Relaxed structures: Al2SSe2

A uniaxial stress strained Al2SSe2 along [110]. Positive strain is tensile. Indices refer to the conventional cell of the ordered crystal (I41md). The atoms and the rest of the lattice relaxed, so that the only stress is the imposed one.

Al2SSe2 (I41md), relaxed in PBEsol (VASP):
{"group": "I4_1md", "cell": {"a": 6.939, "c": 11.153}, "sites": [["Al", "8b", 0, 0.2343, 0.7499], ["S", "4a", 0, 0, 0.3904], ["Se", "8b", 0, 0.2417, 0.9664]]}

Al2SSe2 (I41md), -1.2% uniaxial strain along [110], relaxed in HSE06 (VASP):
{"group": "Fdd2", "cell": {"a": 9.745, "b": 9.959, "c": 11.267}, "sites": [["Al", "16b", 0.1163, 0.118, 0.0003], ["S", "8a", 0, 0, 0.6443], ["Se", "16b", 0.1194, 0.1262, 0.2141]]}

Al2SSe2 (I41md), -1.2% uniaxial strain along [110], relaxed in PBEsol (VASP):
{"group": "Fdd2", "cell": {"a": 9.695, "b": 9.915, "c": 11.158}, "sites": [["Al", "16b", 0.1161, 0.1182, 0], ["S", "8a", 0, 0, 0.6403], ["Se", "16b", 0.1169, 0.1246, 0.2164]]}

Al2SSe2 (I41md), -1.2% uniaxial strain along [110], relaxed in r2SCAN (VASP):
{"group": "Fdd2", "cell": {"a": 9.75, "b": 9.964, "c": 11.219}, "sites": [["Al", "16b", 0.116, 0.1179, 0], ["S", "8a", 0, 0, 0.6436], ["Se", "16b", 0.119, 0.1261, 0.2147]]}

Al2SSe2 (I41md), -2.4% uniaxial strain along [110], relaxed in HSE06 (VASP):
{"group": "Fdd2", "cell": {"a": 9.627, "b": 10.047, "c": 11.279}, "sites": [["Al", "16b", 0.1154, 0.1188, 0.0004], ["S", "8a", 0, 0, 0.6443], ["Se", "16b", 0.1157, 0.1293, 0.214]]}

Al2SSe2 (I41md), -2.4% uniaxial strain along [110], relaxed in PBEsol (VASP):
{"group": "Fdd2", "cell": {"a": 9.577, "b": 10.005, "c": 11.169}, "sites": [["Al", "16b", 0.1151, 0.1191, 0.0001], ["S", "8a", 0, 0, 0.6404], ["Se", "16b", 0.113, 0.1279, 0.2163]]}

Al2SSe2 (I41md), -2.4% uniaxial strain along [110], relaxed in r2SCAN (VASP):
{"group": "Fdd2", "cell": {"a": 9.631, "b": 10.052, "c": 11.232}, "sites": [["Al", "16b", 0.115, 0.1187, 0.0001], ["S", "8a", 0, 0, 0.6437], ["Se", "16b", 0.1153, 0.1293, 0.2146]]}

Al2SSe2 (I41md), -3.6% uniaxial strain along [110], relaxed in HSE06 (VASP):
{"group": "Fdd2", "cell": {"a": 9.509, "b": 10.127, "c": 11.296}, "sites": [["Al", "16b", 0.1146, 0.1195, 0.0005], ["S", "8a", 0, 0, 0.6444], ["Se", "16b", 0.1122, 0.132, 0.2138]]}

Al2SSe2 (I41md), -3.6% uniaxial strain along [110], relaxed in PBEsol (VASP):
{"group": "Fdd2", "cell": {"a": 9.46, "b": 10.086, "c": 11.186}, "sites": [["Al", "16b", 0.1142, 0.1199, 0.0003], ["S", "8a", 0, 0, 0.6404], ["Se", "16b", 0.1091, 0.131, 0.2161]]}

Al2SSe2 (I41md), -3.6% uniaxial strain along [110], relaxed in r2SCAN (VASP):
{"group": "Fdd2", "cell": {"a": 9.513, "b": 10.133, "c": 11.25}, "sites": [["Al", "16b", 0.1142, 0.1195, 0.0003], ["S", "8a", 0, 0, 0.6438], ["Se", "16b", 0.1116, 0.1321, 0.2144]]}

Al2SSe2 (I41md), -3.6% uniaxial strain along [110], other dimensions held, relaxed in HSE06 (VASP):
{"group": "Fdd2", "cell": {"a": 9.509, "b": 9.864, "c": 11.26}, "sites": [["Al", "16b", 0.1152, 0.1195, 0.0011], ["S", "8a", 0, 0, 0.6419], ["Se", "16b", 0.1139, 0.1275, 0.2146]]}

Al2SSe2 (I41md), -3.6% uniaxial strain along [110], other dimensions held, relaxed in PBEsol (VASP):
{"group": "Fdd2", "cell": {"a": 9.46, "b": 9.813, "c": 11.153}, "sites": [["Al", "16b", 0.1147, 0.1203, 0.0009], ["S", "8a", 0, 0, 0.6376], ["Se", "16b", 0.1109, 0.1264, 0.2169]]}

Al2SSe2 (I41md), -3.6% uniaxial strain along [110], other dimensions held, relaxed in r2SCAN (VASP):
{"group": "Fdd2", "cell": {"a": 9.513, "b": 9.868, "c": 11.212}, "sites": [["Al", "16b", 0.1148, 0.1196, 0.0008], ["S", "8a", 0, 0, 0.6412], ["Se", "16b", 0.1134, 0.1277, 0.2152]]}
